Relaxed structures: Ag2HgSiSeTe3

Films of Ag2HgSiSeTe3 with (010) faces were cut to different thicknesses. Each has the bulk's composition, and bare surfaces. Indices refer to the conventional cell of the ordered crystal (Cm). The in-plane lattice was held at the bulk's, and all atoms relaxed.

Ag2HgSiSeTe3 (Cm), relaxed in HSE06:
{"group": "Cm", "cell": {"a": 8.87, "b": 8.773, "c": 7.587, "beta": 124.91}, "sites": [["Ag", "4b", 0.484, 0.2694, 0.9977], ["Hg", "2a", 0.0436, 0.5, 0.5074], ["Se", "2a", 0.1214, 0, 0.2707], ["Si", "2a", 0.0052, 0, 0.4694], ["Te", "2a", 0.1553, 0.5, 0.2253], ["Te", "4b", 0.107, 0.2235, 0.7268]]}

The (010) surface of Ag2HgSiSeTe3 (Cm), 4.4 Å film, relaxed in HSE06:
8
Lattice="7.6988 -0.0115 0 -2.4108 7.1894 0 0 0 17.0491" pbc="T T F"
Te 2.786 1.483 6.487
Ag 2.152 4.036 7.117
Si 3.816 0.375 8.525
Hg 0.728 0.986 8.525
Se 0.474 5.459 8.525
Te 3.762 6.648 8.525
Ag 2.152 4.036 9.932
Te 2.786 1.483 10.562

The (010) surface of Ag2HgSiSeTe3 (Cm), 4.4 Å film, relaxed in PBEsol:
8
Lattice="7.5228 -0.0017 0 -2.347 7.0439 0 0 0 17.0491" pbc="T T F"
Te 2.719 1.514 6.472
Ag 2.194 4.037 7.16
Si 3.684 0.366 8.525
Hg 0.713 0.897 8.525
Se 0.377 5.313 8.525
Te 3.66 6.366 8.525
Ag 2.194 4.037 9.889
Te 2.719 1.514 10.577

The (010) surface of Ag2HgSiSeTe3 (Cm), 4.4 Å film, relaxed in r2SCAN:
8
Lattice="7.6572 0.0943 0 -2.2991 7.1561 0 0 0 17.0491" pbc="T T F"
Te 2.83 1.52 6.453
Ag 2.11 3.998 7.142
Si 3.836 0.435 8.525
Hg 0.733 1.084 8.525
Se 0.544 5.502 8.525
Te 3.901 6.708 8.525
Ag 2.11 3.998 9.907
Te 2.83 1.52 10.596

The (010) surface of Ag2HgSiSeTe3 (Cm), 8.8 Å film, relaxed in HSE06:
16
Lattice="7.6988 -0.0115 0 -2.4108 7.1894 0 0 0 21.426" pbc="T T F"
Te 2.734 0.69 6.325
Ag 2.322 3.099 7.323
Te 6.465 0.576 8.028
Si 1.56 7.135 8.304
Se 1.378 4.907 8.798
Hg 6.226 2.921 9.27
Te 2.879 1.14 10.323
Ag 0.147 0.437 10.496
Ag 2.791 4.026 10.93
Te 5.523 4.729 11.103
Hg 1.172 6.522 12.156
Se 6.433 1.307 12.628
Si -1.084 3.546 13.122
Te 1.41 4.177 13.398
Ag 4.966 6.688 14.103
Te 5.378 4.279 15.101

The (010) surface of Ag2HgSiSeTe3 (Cm), 8.8 Å film, relaxed in PBEsol:
16
Lattice="7.5228 -0.0017 0 -2.347 7.0439 0 0 0 21.426" pbc="T T F"
Te 2.561 0.676 6.428
Ag 2.205 2.956 7.622
Te 6.4 0.517 7.99
Si 1.546 7.02 8.373
Se 1.263 4.799 8.955
Hg 6.231 2.896 9.224
Te 2.822 1.19 10.394
Ag 0.167 0.469 10.454
Ag 2.755 3.99 10.972
Te 5.41 4.711 11.032
Hg 1.297 6.418 12.202
Se 6.198 1.276 12.471
Si -1.042 3.499 13.053
Te 1.465 4.039 13.436
Ag 4.793 6.477 13.804
Te 5.149 4.197 14.998

The (010) surface of Ag2HgSiSeTe3 (Cm), 8.8 Å film, relaxed in r2SCAN:
16
Lattice="7.6572 0.0943 0 -2.2991 7.1561 0 0 0 21.426" pbc="T T F"
Te 2.705 0.745 6.346
Ag 2.334 3.098 7.455
Te 6.464 0.609 8.012
Si 1.657 7.159 8.323
Se 1.4 4.945 8.851
Hg 6.238 2.969 9.265
Te 2.89 1.222 10.359
Ag 0.184 0.485 10.486
Ag 2.863 4.11 10.94
Te 5.569 4.847 11.067
Hg 1.26 6.5 12.161
Se 6.378 1.414 12.575
Si -1.022 3.534 13.103
Te 1.486 4.14 13.414
Ag 5.013 6.723 13.971
Te 5.384 4.371 15.08

The (010) surface of Ag2HgSiSeTe3 (Cm), 13.1 Å film, relaxed in HSE06:
24
Lattice="7.6988 -0.0115 0 -2.4108 7.1894 0 0 0 25.8029" pbc="T T F"
Te 2.774 0.665 6.355
Ag 2.361 3.074 7.298
Te 6.439 0.415 8.144
Si 1.497 7.062 8.37
Se 1.198 4.823 8.649
Hg 6.224 2.83 9.217
Te 2.858 0.982 10.444
Ag 2.776 3.793 10.48
Ag 0.114 0.407 10.622
Te 5.416 4.663 10.985
Se 6.577 1.238 12.901
Si -1.055 3.511 12.901
Te 1.362 4.244 12.901
Hg 1.17 7.076 12.901
Te 5.416 4.663 14.818
Ag 0.114 0.407 15.181
Ag 2.776 3.793 15.322
Te 2.858 0.982 15.359
Hg 6.224 2.83 16.585
Se 1.198 4.823 17.154
Si 1.497 7.062 17.433
Te 6.439 0.415 17.659
Ag 2.361 3.074 18.505
Te 2.774 0.665 19.448

The (010) surface of Ag2HgSiSeTe3 (Cm), 13.1 Å film, relaxed in PBEsol:
24
Lattice="7.5228 -0.0017 0 -2.347 7.0439 0 0 0 25.8029" pbc="T T F"
Te 2.66 0.672 6.393
Ag 2.33 2.938 7.584
Te 6.362 0.379 8.165
Si 1.464 6.948 8.409
Se 1.073 4.708 8.729
Hg 6.216 2.808 9.247
Te 2.773 0.994 10.49
Ag 2.705 3.733 10.477
Ag 0.078 0.43 10.649
Te 5.252 4.629 10.974
Se 6.409 1.143 12.901
Si -1.068 3.443 12.901
Te 1.378 4.118 12.901
Hg 1.281 6.947 12.901
Te 5.252 4.629 14.829
Ag 0.078 0.43 15.154
Te 2.773 0.994 15.313
Ag 2.705 3.733 15.326
Hg 6.216 2.808 16.556
Se 1.073 4.708 17.074
Si 1.464 6.948 17.394
Te 6.362 0.379 17.638
Ag 2.33 2.938 18.219
Te 2.66 0.672 19.41

The (010) surface of Ag2HgSiSeTe3 (Cm), 13.1 Å film, relaxed in r2SCAN:
24
Lattice="7.6572 0.0943 0 -2.2991 7.1561 0 0 0 25.8029" pbc="T T F"
Te 2.781 0.763 6.348
Ag 2.41 3.095 7.459
Te 6.441 0.439 8.14
Si 1.59 7.082 8.363
Se 1.186 4.873 8.684
Hg 6.188 2.837 9.259
Ag 2.847 3.863 10.441
Te 2.862 1.058 10.451
Ag 0.138 0.445 10.627
Te 5.452 4.767 10.97
Se 6.555 1.315 12.901
Si -0.993 3.483 12.901
Te 1.437 4.203 12.901
Hg 1.208 7.032 12.901
Te 5.452 4.767 14.833
Ag 0.138 0.445 15.176
Te 2.862 1.058 15.352
Ag 2.847 3.863 15.362
Hg 6.188 2.837 16.544
Se 1.186 4.873 17.119
Si 1.59 7.082 17.439
Te 6.441 0.439 17.662
Ag 2.41 3.095 18.344
Te 2.781 0.763 19.455
